Cubic Ti4IrCo6Ge6 from first principles

The starting structure is that of Mn4Ir7Ge6 (Im-3m), with the Ir on one of its sites replaced by Co, and Mn replaced by Ti.

Method
VASP relaxed the atoms and the lattice in PBE, with PBE PAW potentials (Ti_pv, Co, Ge_d, Ir), a 520 eV cutoff, Gaussian smearing of 0.1 eV and 5×5×5 k-points along the computed cell's own vectors. The spins are collinear and spin–orbit coupling is left out, so no moment has an orbital part. An atom's moment is the part within a sphere round it, so the atoms' moments needn't add up to the cell's.

Computing times, on virtual CPUs of a shared server
Method | k-points | Work | Runs | Total CPU time
PBE (VASP) | 5×5×5 | 1 cell of 17 atoms, relaxed | 4 | 80 min
A total includes any relaxation, mostly from another method's geometry, and further runs for band edges, spin states, other properties or references, whose cells and meshes can differ.

The PBE formation energy is against the pure elements, each relaxed by the same method, and has no fitted corrections. In a test on known compounds, such values lay typically 0.05 eV per atom from measured enthalpies, and over 0.18 in one case of ten. It doesn't show whether the crystal is stable against other compounds.

Structure
The crystal is cubic (Im-3m). Its 17-atom cell in extended XYZ format, in Å:
17
Lattice="-3.8669 3.8669 3.8669 3.8669 -3.8669 3.8669 3.8669 3.8669 -3.8669" pbc="T T T"
Ti 1.933 1.933 1.933
Ti 1.933 1.933 -1.933
Ti -1.933 1.933 1.933
Ti 1.933 -1.933 1.933
Co 3.867 0 1.933
Co 0 1.933 3.867
Co 1.933 0 3.867
Co 1.933 3.867 0
Co 0 3.867 1.933
Co 3.867 1.933 0
Ge 0 2.481 0
Ge 0 5.253 0
Ge 5.253 0 0
Ge 2.481 0 0
Ge 0 0 5.253
Ge 0 0 2.481
Ir 0 0 0

Spin moments in μB, in the same order of atoms:
PBE: 0.00 0.00 0.00 0.00 0.00 0.00 0.00 0.00 0.00 0.00 0.00 0.00 0.00 0.00 0.00 0.00 0.00

Results
Property | Method and value
Net spin moment of the 17-atom cell | PBE gives 0.00 μB
Formation energy | PBE gives −0.520 eV/atom
Volume | PBE gives 13.61 Å³ per atom

In PBE the state given has no atom with a moment of 0.1 μB or more, and no gap or one of under 0.1 eV. Its spins started with sizes of 2.5 μB on Co. The crystal was first relaxed from a start with parallel spins, and two other patterns of signs were then tried at that geometry. Both ended with much the same moments as the first. An order that wasn't tried may lie lower. The relaxation kept the symmetry of the atoms and their starting spins. Any distortions of under 0.02 Å were then averaged out.